Relaxed structures: SnBr2

One point defect at a time was put into SnBr2: Sn-on-Br antisite (2-fold site); Br interstitial. The perfect cell has 36 atoms. Its lattice was held, and the atoms relaxed.

SnBr2 (P63/m), relaxed in r2SCAN+rVV10 (our DFT code):
{"group": "P6_3/m", "cell": {"a": 12.351, "c": 4.326}, "sites": [["Br", "6h", 0.0074, 0.2417, 0.25], ["Br", "6h", 0.1358, 0.6181, 0.25], ["Sn", "6h", 0.1061, 0.4137, 0.75]]}

SnBr2 (P63/m), relaxed in rVV10 (our DFT code):
{"group": "P6_3/m", "cell": {"a": 12.342, "c": 4.378}, "sites": [["Br", "6h", 0.007, 0.238, 0.25], ["Br", "6h", 0.139, 0.6201, 0.25], ["Sn", "6h", 0.1153, 0.4157, 0.75]]}

SnBr2 (P63/m), relaxed in LDA (CP2K):
{"group": "P6_3/m", "cell": {"a": 11.917, "c": 4.259}, "sites": [["Br", "6h", 0.0087, 0.2381, 0.25], ["Br", "6h", 0.1388, 0.621, 0.25], ["Sn", "6h", 0.1227, 0.4191, 0.75]]}

A neutral Sn-on-Br antisite (2-fold site) in SnBr2 (P63/m), 36-atom cell, spin-polarized, relaxed in r2SCAN+rVV10 (our DFT code):
36
Lattice="0 0 -8.6515 6.1754 -10.696 0 -6.1754 -10.696 0" pbc="T T T"
Sn 1.366 -18.362 -7.57
Sn -1.317 -16.968 -7.57
Sn 2.884 -14.157 -7.57
Sn -1.626 -11.906 -7.57
Br 3.266 -10.608 -7.57
Br -0.606 -9.288 -7.57
Br 1.965 -6.71 -7.57
Br -1.436 -5.496 -7.57
Br 1.333 -2.537 -7.57
Br 1.509 -15.958 -5.648
Br -3.251 -10.727 -5.467
Br 0.574 -12.121 -5.41
Sn 1.884 -9.414 -5.421
Sn -2.654 -7.843 -5.435
Sn 1.075 -4.345 -5.392
Br -1.472 -18.793 -5.323
Br -2.228 -14.723 -5.337
Br 4.579 -13.202 -5.332
Sn -1.371 -16.784 -3.244
Sn 3.011 -14.152 -3.244
Sn -1.54 -11.87 -3.244
Br 3.196 -10.639 -3.244
Br -0.541 -9.291 -3.244
Br -4.44 -8.088 -3.244
Br 2.078 -6.587 -3.244
Br -1.423 -5.545 -3.244
Br 1.343 -2.512 -3.244
Br -1.472 -18.793 -1.166
Br -2.228 -14.723 -1.151
Br 4.579 -13.202 -1.157
Br 0.574 -12.121 -1.078
Sn 1.884 -9.414 -1.068
Sn -2.654 -7.843 -1.054
Sn 1.075 -4.345 -1.097
Br -3.251 -10.727 -1.021
Br 1.509 -15.958 -0.841

A neutral Sn-on-Br antisite (2-fold site) in SnBr2 (P63/m), 36-atom cell, spin-polarized, relaxed in rVV10 (our DFT code):
36
Lattice="0 0 -8.7562 6.1708 -10.6881 0 -6.1708 -10.6881 0" pbc="T T T"
Sn 1.35 -18.317 -7.662
Sn -1.34 -16.834 -7.662
Sn 2.847 -13.959 -7.662
Sn -1.725 -12.026 -7.662
Br 3.305 -10.615 -7.662
Br -0.617 -9.286 -7.662
Br 1.924 -6.72 -7.662
Br -1.421 -5.48 -7.662
Br 1.352 -2.542 -7.662
Br 1.517 -15.872 -5.652
Br 0.584 -12.185 -5.488
Br -3.33 -10.729 -5.535
Sn 1.834 -9.417 -5.47
Sn -2.6 -7.795 -5.506
Br -1.398 -18.833 -5.424
Br -2.16 -14.692 -5.393
Br 4.641 -13.132 -5.43
Sn 0.99 -4.402 -5.449
Sn -1.186 -16.886 -3.284
Sn 2.946 -14.023 -3.284
Sn -1.725 -11.998 -3.284
Br 3.245 -10.666 -3.284
Br -0.55 -9.301 -3.284
Br -4.469 -8.074 -3.284
Br 2.106 -6.626 -3.284
Br -1.38 -5.513 -3.284
Br 1.351 -2.48 -3.284
Br -2.16 -14.692 -1.175
Br -1.398 -18.833 -1.143
Br 4.641 -13.132 -1.137
Br 0.584 -12.185 -1.079
Sn 1.834 -9.417 -1.097
Sn -2.6 -7.795 -1.062
Sn 0.99 -4.402 -1.118
Br -3.33 -10.729 -1.032
Br 1.517 -15.872 -0.915

A neutral Sn-on-Br antisite (2-fold site) in SnBr2 (P63/m), 36-atom cell, spin-polarized, relaxed in LDA (CP2K):
36
Lattice="0 0 -8.5185 5.9584 -10.3202 0 -5.9584 -10.3202 0" pbc="T T T"
Sn 1.394 -17.71 -7.454
Sn -1.169 -16.288 -7.454
Sn 2.684 -13.381 -7.454
Sn -1.694 -11.689 -7.454
Br 3.201 -10.226 -7.454
Br -0.604 -8.973 -7.454
Br 1.878 -6.48 -7.454
Br -1.386 -5.285 -7.454
Br 1.29 -2.461 -7.454
Br 1.456 -15.325 -5.479
Br -3.231 -10.373 -5.394
Br -1.325 -18.185 -5.278
Br 4.472 -12.665 -5.293
Br 0.586 -11.772 -5.338
Sn 1.732 -9.052 -5.316
Sn -2.463 -7.508 -5.349
Sn 0.932 -4.314 -5.312
Br -2.092 -14.162 -5.235
Sn -1.057 -16.279 -3.194
Sn 2.778 -13.473 -3.194
Sn -1.757 -11.687 -3.194
Br 3.149 -10.278 -3.194
Br -0.549 -8.995 -3.194
Br -4.306 -7.816 -3.194
Br 2.053 -6.406 -3.194
Br -1.345 -5.312 -3.194
Br 1.267 -2.394 -3.194
Br -2.092 -14.162 -1.153
Br -1.325 -18.185 -1.111
Br 4.472 -12.665 -1.096
Br 0.586 -11.772 -1.05
Sn 1.732 -9.052 -1.073
Sn 0.932 -4.314 -1.077
Br -3.231 -10.373 -0.995
Sn -2.463 -7.508 -1.04
Br 1.456 -15.325 -0.91

A neutral Br interstitial in SnBr2 (P63/m), 36-atom cell, spin-polarized, relaxed in r2SCAN+rVV10 (our DFT code):
{"group": "P-6", "cell": {"a": 12.351, "c": 8.652}, "sites": [["Br", "1d", "1/3", "2/3", 0.5], ["Br", "3j", 0.2316, 0.2139, 0], ["Br", "3j", 0.5183, 0.1472, 0], ["Br", "3k", 0.248, 0.245, 0.5], ["Br", "3k", 0.5298, 0.1464, 0.5], ["Br", "6l", 0.0089, 0.2438, 0.2616], ["Br", "6l", 0.1168, 0.6108, 0.224], ["Sn", "3j", 0.0986, 0.4233, 0], ["Sn", "3k", 0.0929, 0.4227, 0.5], ["Sn", "6l", 0.406, 0.2836, 0.2446]]}

A neutral Br interstitial in SnBr2 (P63/m), 36-atom cell, spin-polarized, relaxed in rVV10 (our DFT code):
{"group": "P-6", "cell": {"a": 12.342, "c": 8.756}, "sites": [["Br", "1d", "1/3", "2/3", 0.5], ["Br", "3j", 0.2306, 0.2164, 0], ["Br", "3j", 0.5155, 0.1477, 0], ["Br", "3k", 0.0013, 0.7511, 0.5], ["Br", "3k", 0.5259, 0.1472, 0.5], ["Br", "6l", 0.0063, 0.232, 0.2588], ["Br", "6l", 0.1229, 0.6094, 0.2204], ["Sn", "3j", 0.1104, 0.4162, 0], ["Sn", "3k", 0.0994, 0.4125, 0.5], ["Sn", "6l", 0.4133, 0.2891, 0.243]]}

A neutral Br interstitial in SnBr2 (P63/m), 36-atom cell, spin-polarized, relaxed in LDA (CP2K):
{"group": "P-6", "cell": {"a": 11.917, "c": 8.519}, "sites": [["Br", "1d", "1/3", "2/3", 0.5], ["Br", "3j", 0.2325, 0.2185, 0], ["Br", "3j", 0.5148, 0.1462, 0], ["Br", "3k", 0.0001, 0.7517, 0.5], ["Br", "3k", 0.5241, 0.148, 0.5], ["Br", "6l", 0.0057, 0.2293, 0.2562], ["Br", "6l", 0.1241, 0.6096, 0.2229], ["Sn", "3j", 0.1172, 0.4156, 0], ["Sn", "3k", 0.103, 0.4115, 0.5], ["Sn", "6l", 0.4186, 0.2907, 0.2435]]}
